Relaxed structures: C4H10Cl2N6O4Zn

Hydrostatic pressure was applied to C4H10Cl2N6O4Zn. The atoms and the lattice relaxed at each pressure.

C4H10Cl2N6O4Zn (P21/c), relaxed in r2SCAN (our DFT code):
{"group": "P2_1/c", "cell": {"a": 8.113, "b": 7.333, "c": 11.56, "beta": 125.03}, "sites": [["C", "4e", 0.1555, 0.6653, 0.9473], ["C", "4e", 0.2321, 0.547, 0.374], ["Cl", "4e", 0.3252, 0.0531, 0.2386], ["H", "4e", 0.1013, 0.0959, 0.4717], ["H", "4e", 0.2257, 0.0683, 0.3891], ["H", "4e", 0.2872, 0.6897, 0.8425], ["H", "4e", 0.3256, 0.1481, 0.7993], ["H", "4e", 0.4074, 0.5686, 0.2966], ["N", "4e", 0.1704, 0.014, 0.4409], ["N", "4e", 0.2353, 0.7342, 0.3895], ["N", "4e", 0.3271, 0.0125, 0.818], ["O", "4e", 0.0766, 0.7347, 0.0034], ["O", "4e", 0.1471, 0.0606, 0.9073], ["Zn", "2a", 0, 0, 0]]}

C4H10Cl2N6O4Zn (P21/c), relaxed in PBEsol (our DFT code):
{"group": "P2_1/c", "cell": {"a": 8.028, "b": 7.32, "c": 11.53, "beta": 122.92}, "sites": [["C", "4e", 0.1523, 0.6648, 0.9441], ["C", "4e", 0.2348, 0.5466, 0.3729], ["Cl", "4e", 0.3177, 0.0546, 0.2345], ["H", "4e", 0.0897, 0.0983, 0.4654], ["H", "4e", 0.2179, 0.0688, 0.3797], ["H", "4e", 0.2855, 0.6873, 0.8363], ["H", "4e", 0.3284, 0.1534, 0.7982], ["H", "4e", 0.4197, 0.5632, 0.297], ["N", "4e", 0.1634, 0.0151, 0.4352], ["N", "4e", 0.2348, 0.7344, 0.3862], ["N", "4e", 0.3325, 0.0153, 0.8173], ["O", "4e", 0.0739, 0.7345, 0.0033], ["O", "4e", 0.1484, 0.0615, 0.9078], ["Zn", "2a", 0, 0, 0]]}

C4H10Cl2N6O4Zn (P21/c), relaxed in BEEF-vdW (VASP):
{"group": "P2_1/c", "cell": {"a": 8.255, "b": 7.441, "c": 11.817, "beta": 124.12}, "sites": [["C", "4e", 0.161, 0.6658, 0.9493], ["C", "4e", 0.2333, 0.5487, 0.3739], ["Cl", "4e", 0.3191, 0.0547, 0.2339], ["H", "4e", 0.1122, 0.0927, 0.4753], ["H", "4e", 0.232, 0.066, 0.3932], ["H", "4e", 0.2893, 0.6915, 0.8447], ["H", "4e", 0.3234, 0.1427, 0.7979], ["H", "4e", 0.4065, 0.5699, 0.2975], ["N", "4e", 0.1804, 0.012, 0.4456], ["N", "4e", 0.2383, 0.7341, 0.391], ["N", "4e", 0.3254, 0.0095, 0.8169], ["O", "4e", 0.0806, 0.7331, 0.004], ["O", "4e", 0.1491, 0.0591, 0.9068], ["Zn", "2a", 0, 0, 0]]}

C4H10Cl2N6O4Zn (P21/c), at 2 GPa, relaxed in r2SCAN (our DFT code) (doubtful: two programs disagree under PBEsol):
{"group": "P2_1/c", "cell": {"a": 7.974, "b": 7.2, "c": 11.305, "beta": 127.45}, "sites": [["C", "4e", 0.1621, 0.6596, 0.9518], ["C", "4e", 0.2363, 0.5494, 0.3745], ["Cl", "4e", 0.3375, 0.0596, 0.2476], ["H", "4e", 0.102, 0.1041, 0.4753], ["H", "4e", 0.231, 0.0801, 0.3941], ["H", "4e", 0.2948, 0.6823, 0.8462], ["H", "4e", 0.3296, 0.1465, 0.7969], ["H", "4e", 0.4091, 0.5759, 0.2941], ["N", "4e", 0.1746, 0.0229, 0.4453], ["N", "4e", 0.2421, 0.7394, 0.393], ["N", "4e", 0.3301, 0.0086, 0.8163], ["O", "4e", 0.0848, 0.7319, 0.0096], ["O", "4e", 0.1502, 0.0614, 0.9072], ["Zn", "2a", 0, 0, 0]]}

C4H10Cl2N6O4Zn (P21/c), at 2 GPa, relaxed in PBEsol (our DFT code) (doubtful: two programs disagree under PBEsol):
{"group": "P2_1/c", "cell": {"a": 7.88, "b": 7.198, "c": 11.227, "beta": 126.84}, "sites": [["C", "4e", 0.1614, 0.6594, 0.9511], ["C", "4e", 0.2396, 0.5492, 0.3751], ["Cl", "4e", 0.3367, 0.0606, 0.2492], ["H", "4e", 0.0928, 0.1055, 0.4714], ["H", "4e", 0.2287, 0.0802, 0.3899], ["H", "4e", 0.2961, 0.6802, 0.8436], ["H", "4e", 0.3322, 0.1515, 0.7973], ["H", "4e", 0.4186, 0.5714, 0.2941], ["N", "4e", 0.1719, 0.0233, 0.4435], ["N", "4e", 0.2436, 0.7393, 0.3925], ["N", "4e", 0.3346, 0.0109, 0.8165], ["O", "4e", 0.0831, 0.7321, 0.0105], ["O", "4e", 0.1525, 0.0624, 0.909], ["Zn", "2a", 0, 0, 0]]}

C4H10Cl2N6O4Zn (P21/c), at 2 GPa, relaxed in BEEF-vdW (VASP):
{"group": "P2_1/c", "cell": {"a": 8.069, "b": 7.29, "c": 11.59, "beta": 126.64}, "sites": [["C", "4e", 0.1665, 0.6594, 0.9528], ["C", "4e", 0.2379, 0.5512, 0.3747], ["Cl", "4e", 0.3307, 0.0606, 0.2423], ["H", "4e", 0.1111, 0.1022, 0.4774], ["H", "4e", 0.2348, 0.0787, 0.396], ["H", "4e", 0.2956, 0.6834, 0.8473], ["H", "4e", 0.3281, 0.1418, 0.7962], ["H", "4e", 0.4092, 0.5767, 0.2953], ["N", "4e", 0.1825, 0.022, 0.4482], ["N", "4e", 0.2444, 0.7398, 0.3939], ["N", "4e", 0.3295, 0.0061, 0.816], ["O", "4e", 0.0882, 0.7298, 0.0096], ["O", "4e", 0.153, 0.0601, 0.9074], ["Zn", "2a", 0, 0, 0]]}

C4H10Cl2N6O4Zn (P21/c), at 4 GPa, relaxed in r2SCAN (our DFT code) (doubtful: two programs disagree under PBEsol):
{"group": "P2_1/c", "cell": {"a": 7.906, "b": 7.109, "c": 11.114, "beta": 128.58}, "sites": [["C", "4e", 0.165, 0.656, 0.9534], ["C", "4e", 0.2381, 0.5506, 0.3739], ["Cl", "4e", 0.343, 0.0628, 0.2515], ["H", "4e", 0.1011, 0.1092, 0.4766], ["H", "4e", 0.2326, 0.0879, 0.3956], ["H", "4e", 0.2987, 0.678, 0.8472], ["H", "4e", 0.3319, 0.1461, 0.7946], ["H", "4e", 0.4105, 0.5802, 0.2924], ["N", "4e", 0.176, 0.0286, 0.4469], ["N", "4e", 0.2452, 0.7424, 0.3941], ["N", "4e", 0.3317, 0.0066, 0.8146], ["O", "4e", 0.0888, 0.7303, 0.0126], ["O", "4e", 0.1511, 0.0624, 0.9061], ["Zn", "2a", 0, 0, 0]]}

C4H10Cl2N6O4Zn (P21/c), at 4 GPa, relaxed in PBEsol (our DFT code) (doubtful: two programs disagree under PBEsol):
{"group": "P2_1/c", "cell": {"a": 7.812, "b": 7.111, "c": 11.033, "beta": 128.24}, "sites": [["C", "4e", 0.1645, 0.6561, 0.9529], ["C", "4e", 0.2411, 0.55, 0.3745], ["Cl", "4e", 0.3431, 0.0638, 0.2537], ["H", "4e", 0.092, 0.1101, 0.4728], ["H", "4e", 0.2304, 0.0878, 0.3916], ["H", "4e", 0.2993, 0.6762, 0.8443], ["H", "4e", 0.3346, 0.1512, 0.7952], ["H", "4e", 0.4189, 0.5758, 0.292], ["N", "4e", 0.1735, 0.0286, 0.4454], ["N", "4e", 0.246, 0.742, 0.3933], ["N", "4e", 0.3358, 0.0091, 0.8148], ["O", "4e", 0.0882, 0.7306, 0.0142], ["O", "4e", 0.1534, 0.0637, 0.908], ["Zn", "2a", 0, 0, 0]]}

C4H10Cl2N6O4Zn (P21/c), at 4 GPa, relaxed in BEEF-vdW (VASP):
{"group": "P2_1/c", "cell": {"a": 7.972, "b": 7.191, "c": 11.385, "beta": 128.04}, "sites": [["C", "4e", 0.169, 0.6555, 0.9543], ["C", "4e", 0.2402, 0.5524, 0.3744], ["Cl", "4e", 0.3377, 0.0642, 0.2473], ["H", "4e", 0.1088, 0.1078, 0.478], ["H", "4e", 0.2351, 0.0868, 0.3966], ["H", "4e", 0.2998, 0.6786, 0.8484], ["H", "4e", 0.3313, 0.1416, 0.7946], ["H", "4e", 0.4117, 0.5809, 0.294], ["N", "4e", 0.1823, 0.028, 0.4489], ["N", "4e", 0.2478, 0.7431, 0.3951], ["N", "4e", 0.3325, 0.0042, 0.8151], ["O", "4e", 0.0923, 0.728, 0.0129], ["O", "4e", 0.1538, 0.061, 0.9063], ["Zn", "2a", 0, 0, 0]]}

C4H10Cl2N6O4Zn (P21/c), at 8 GPa, relaxed in r2SCAN (our DFT code):
{"group": "P2_1/c", "cell": {"a": 7.793, "b": 6.986, "c": 10.858, "beta": 129.85}, "sites": [["C", "4e", 0.1683, 0.6511, 0.9547], ["C", "4e", 0.2408, 0.5519, 0.3728], ["Cl", "4e", 0.3478, 0.0678, 0.2553], ["H", "4e", 0.0984, 0.1158, 0.4772], ["H", "4e", 0.2321, 0.0986, 0.3953], ["H", "4e", 0.3021, 0.6725, 0.8462], ["H", "4e", 0.336, 0.1458, 0.7917], ["H", "4e", 0.4144, 0.5856, 0.2908], ["N", "4e", 0.1772, 0.0363, 0.4483], ["N", "4e", 0.2482, 0.7464, 0.3939], ["N", "4e", 0.3347, 0.0042, 0.8122], ["O", "4e", 0.0955, 0.7285, 0.0174], ["O", "4e", 0.1528, 0.0639, 0.9049], ["Zn", "2a", 0, 0, 0]]}

C4H10Cl2N6O4Zn (P21/c), at 8 GPa, relaxed in PBEsol (our DFT code):
{"group": "P2_1/c", "cell": {"a": 7.719, "b": 6.991, "c": 10.753, "beta": 129.75}, "sites": [["C", "4e", 0.1678, 0.6518, 0.9545], ["C", "4e", 0.2434, 0.5508, 0.3735], ["Cl", "4e", 0.3492, 0.068, 0.2586], ["H", "4e", 0.0898, 0.1159, 0.4742], ["H", "4e", 0.2309, 0.0984, 0.3927], ["H", "4e", 0.3028, 0.6713, 0.8439], ["H", "4e", 0.339, 0.151, 0.7924], ["H", "4e", 0.4213, 0.5818, 0.29], ["N", "4e", 0.1743, 0.0357, 0.4469], ["N", "4e", 0.2487, 0.7454, 0.3933], ["N", "4e", 0.3385, 0.0068, 0.8124], ["O", "4e", 0.0947, 0.7292, 0.019], ["O", "4e", 0.1552, 0.066, 0.9068], ["Zn", "2a", 0, 0, 0]]}

C4H10Cl2N6O4Zn (P21/c), at 8 GPa, relaxed in BEEF-vdW (VASP):
{"group": "P2_1/c", "cell": {"a": 7.848, "b": 7.047, "c": 11.086, "beta": 129.62}, "sites": [["C", "4e", 0.1715, 0.6502, 0.9553], ["C", "4e", 0.2427, 0.5536, 0.3734], ["Cl", "4e", 0.3454, 0.0682, 0.253], ["H", "4e", 0.105, 0.1155, 0.4783], ["H", "4e", 0.2353, 0.0985, 0.3968], ["H", "4e", 0.3053, 0.6725, 0.8491], ["H", "4e", 0.3364, 0.142, 0.7922], ["H", "4e", 0.4158, 0.5865, 0.2926], ["N", "4e", 0.1815, 0.0367, 0.449], ["N", "4e", 0.2515, 0.7474, 0.3955], ["N", "4e", 0.3364, 0.0022, 0.8134], ["O", "4e", 0.0967, 0.7258, 0.0163], ["O", "4e", 0.1546, 0.0629, 0.9045], ["Zn", "2a", 0, 0, 0]]}
